Relaxed structures: VNbTa2Si2

In VNbTa2Si2 at 6 GPa, every Nb atom was replaced by Ni or Hf. Each began in the structure of VNbTa2Si2, and the atoms and the lattice relaxed at 6 GPa within its symmetry.

VNbTa2Si2 (Amm2), at 6 GPa, relaxed in LDA (GPAW):
{"group": "Amm2", "cell": {"a": 4.331, "b": 3.339, "c": 12.073}, "sites": [["Nb", "2b", 0.5, 0, 0.0935], ["Si", "2a", 0, 0, 0.2556], ["Si", "2b", 0.5, 0, 0.7507], ["Ta", "2a", 0, 0, 0.5882], ["Ta", "2b", 0.5, 0, 0.4061], ["V", "2a", 0, 0, 0.9058]]}

VNbTa2Si2 (Amm2), at 6 GPa, relaxed in rSCAN (VASP):
{"group": "Amm2", "cell": {"a": 4.41, "b": 3.398, "c": 12.136}, "sites": [["Nb", "2b", 0.5, 0, 0.9054], ["Si", "2a", 0, 0, 0.7443], ["Si", "2b", 0.5, 0, 0.2488], ["Ta", "2a", 0, 0, 0.4114], ["Ta", "2b", 0.5, 0, 0.5948], ["V", "2a", 0, 0, 0.0953]]}

VNbTa2Si2 (Amm2), at 6 GPa, relaxed in PBE (SIESTA):
{"group": "Amm2", "cell": {"a": 4.436, "b": 3.397, "c": 12.212}, "sites": [["Nb", "2b", 0.5, 0, 0.0939], ["Si", "2a", 0, 0, 0.2553], ["Si", "2b", 0.5, 0, 0.7509], ["Ta", "2a", 0, 0, 0.5883], ["Ta", "2b", 0.5, 0, 0.4058], ["V", "2a", 0, 0, 0.9059]]}

VNiTa2Si2 (Amm2), at 6 GPa, relaxed in LDA (GPAW):
{"group": "Amm2", "cell": {"a": 4.166, "b": 3.349, "c": 11.434}, "sites": [["Ni", "2b", 0.5, 0, 0.0908], ["Si", "2a", 0, 0, 0.2549], ["Si", "2b", 0.5, 0, 0.741], ["Ta", "2a", 0, 0, 0.5912], ["Ta", "2b", 0.5, 0, 0.4173], ["V", "2a", 0, 0, 0.9048]]}

VNiTa2Si2 (Amm2), at 6 GPa, relaxed in PBE (SIESTA):
{"group": "Amm2", "cell": {"a": 4.244, "b": 3.41, "c": 11.6}, "sites": [["Ni", "2b", 0.5, 0, 0.0903], ["Si", "2a", 0, 0, 0.2545], ["Si", "2b", 0.5, 0, 0.7416], ["Ta", "2a", 0, 0, 0.5921], ["Ta", "2b", 0.5, 0, 0.4168], ["V", "2a", 0, 0, 0.9047]]}

VHfTa2Si2 (Amm2), at 6 GPa, relaxed in LDA (GPAW):
{"group": "Amm2", "cell": {"a": 4.338, "b": 3.432, "c": 12.1}, "sites": [["Hf", "2b", 0.5, 0, 0.908], ["Si", "2a", 0, 0, 0.7445], ["Si", "2b", 0.5, 0, 0.2455], ["Ta", "2a", 0, 0, 0.4115], ["Ta", "2b", 0.5, 0, 0.5962], ["V", "2a", 0, 0, 0.0944]]}

VHfTa2Si2 (Amm2), at 6 GPa, relaxed in rSCAN (VASP):
{"group": "Amm2", "cell": {"a": 4.403, "b": 3.494, "c": 12.153}, "sites": [["Hf", "2b", 0.5, 0, 0.907], ["Si", "2a", 0, 0, 0.7448], ["Si", "2b", 0.5, 0, 0.2453], ["Ta", "2a", 0, 0, 0.4101], ["Ta", "2b", 0.5, 0, 0.597], ["V", "2a", 0, 0, 0.0958]]}

VHfTa2Si2 (Amm2), at 6 GPa, relaxed in PBE (SIESTA):
{"group": "Amm2", "cell": {"a": 4.451, "b": 3.492, "c": 12.24}, "sites": [["Hf", "2b", 0.5, 0, 0.0924], ["Si", "2a", 0, 0, 0.2552], ["Si", "2b", 0.5, 0, 0.7546], ["Ta", "2a", 0, 0, 0.5884], ["Ta", "2b", 0.5, 0, 0.4032], ["V", "2a", 0, 0, 0.906]]}
